Relaxed structures: Cd7Se5Te2

One point defect at a time was put into Cd7Se5Te2: Cd vacancy (site 4 of 4); Cd-on-Te antisite. The perfect cell has 28 atoms. Its lattice was held, and the atoms relaxed.

A neutral Cd vacancy (site 4 of 4) in Cd7Se5Te2 (I-4m2), 28-atom cell, relaxed in r2SCAN:
27
Lattice="-4.4343 -4.4343 0 4.4343 -4.4343 0 -2.2171 -2.2171 21.7733" pbc="T T T"
Cd -4.434 -4.434 0.036
Cd 0 -4.434 0.04
Se -2.219 -4.424 1.517
Se 2.219 -4.445 1.517
Cd -2.217 -6.651 2.989
Cd -2.217 -2.217 3.015
Se -0.006 -6.643 4.484
Se 0.006 -2.226 4.484
Cd -4.434 -4.434 5.965
Cd 0 -4.434 6
Te -2.233 -4.433 7.703
Te 2.233 -4.435 7.703
Cd -2.217 -6.651 9.447
Cd -2.217 -2.217 9.449
Se -0.001 -6.422 10.981
Se 0.001 -2.446 10.981
Cd -4.434 -4.434 11.188
Te -1.406 -4.434 14.177
Te 1.406 -4.434 14.177
Cd -2.217 -6.651 15.859
Cd -2.217 -2.217 15.859
Se 0 -6.756 17.37
Se -4.434 -6.547 17.37
Cd 0 -4.434 18.725
Cd -4.434 -4.434 18.978
Se -2.276 -8.868 20.327
Se -2.159 -4.435 20.327

A neutral Cd vacancy (site 4 of 4) in Cd7Se5Te2 (I-4m2), 28-atom cell, relaxed in PBEsol:
27
Lattice="-4.3938 -4.3938 0 4.3938 -4.3938 0 -2.1969 -2.1969 21.5862" pbc="T T T"
Cd -4.394 -4.394 0.026
Cd 0 -4.394 0.03
Se -2.199 -4.384 1.506
Se 2.199 -4.403 1.506
Cd -2.197 -6.591 2.976
Cd -2.197 -2.197 2.999
Se -0.006 -6.582 4.47
Se 0.006 -2.206 4.47
Cd -4.394 -4.394 5.943
Cd 0 -4.394 5.98
Te -2.213 -4.393 7.674
Te 2.213 -4.395 7.674
Cd -2.197 -6.591 9.406
Cd -2.197 -2.197 9.408
Se -0.001 -6.345 10.938
Se 0.001 -2.443 10.938
Cd -4.394 -4.394 11.099
Te -1.4 -4.394 14.004
Te 1.4 -4.394 14.004
Cd -2.197 -6.591 15.675
Cd -2.197 -2.197 15.675
Se 0 -6.691 17.181
Se -4.394 -6.491 17.181
Cd 0 -4.394 18.535
Cd -4.394 -4.394 18.779
Se -2.254 -8.787 20.133
Se -2.14 -4.395 20.133

A neutral Cd-on-Te antisite in Cd7Se5Te2 (I-4m2), 28-atom cell, spin-polarized, relaxed in r2SCAN:
28
Lattice="-4.4343 -4.4343 0 4.4343 -4.4343 0 -2.2171 -2.2171 21.7733" pbc="T T T"
Cd -0.002 -8.862 0.032
Cd 0.002 -4.441 0.032
Se -2.217 -4.434 1.495
Se 2.217 -4.434 1.5
Cd -2.22 -6.649 2.961
Cd -2.214 -2.22 2.961
Se 0 -6.651 4.429
Se 0 -2.217 4.434
Cd -0.009 -8.867 5.907
Cd 0.009 -4.436 5.907
Te -2.217 -4.434 7.605
Te 2.217 -4.434 7.631
Cd -2.217 -6.639 9.327
Cd -2.217 -2.229 9.327
Se 0 -6.651 10.818
Se 0 -2.217 10.818
Cd -4.384 -4.434 12.296
Cd -0.05 -4.434 12.296
Te -2.217 -8.869 14.107
Cd -2.217 -4.434 14.109
Cd -2.217 -6.603 15.921
Cd -2.217 -2.265 15.921
Se -4.434 -6.651 17.394
Se 0 -6.651 17.395
Cd -4.425 -4.435 18.875
Cd -0.01 -4.434 18.875
Se -2.217 -8.869 20.328
Se -2.217 -4.434 20.351

A neutral Cd-on-Te antisite in Cd7Se5Te2 (I-4m2), 28-atom cell, spin-polarized, relaxed in PBEsol:
28
Lattice="-4.3938 -4.3938 0 4.3938 -4.3938 0 -2.1969 -2.1969 21.5862" pbc="T T T"
Cd -0.002 -8.781 0.03
Cd 0.002 -4.401 0.03
Se -2.197 -4.394 1.483
Se 2.197 -4.394 1.489
Cd -2.2 -6.588 2.941
Cd -2.194 -2.2 2.941
Se 0 -6.591 4.4
Se 0 -2.197 4.405
Cd -0.008 -8.786 5.866
Cd 0.008 -4.396 5.866
Te -2.197 -4.394 7.548
Te 2.197 -4.394 7.576
Cd -2.198 -6.579 9.254
Cd -2.196 -2.209 9.254
Se 0 -6.591 10.738
Se 0 -2.197 10.74
Cd -4.366 -4.393 12.197
Cd -0.028 -4.395 12.197
Te -2.197 -8.788 13.98
Cd -2.197 -4.394 13.982
Cd -2.196 -6.567 15.769
Cd -2.198 -2.221 15.769
Se -4.394 -6.591 17.222
Se 0 -6.591 17.223
Cd -4.384 -4.395 18.702
Cd -0.01 -4.393 18.702
Se -2.197 -8.788 20.145
Se -2.197 -4.394 20.17
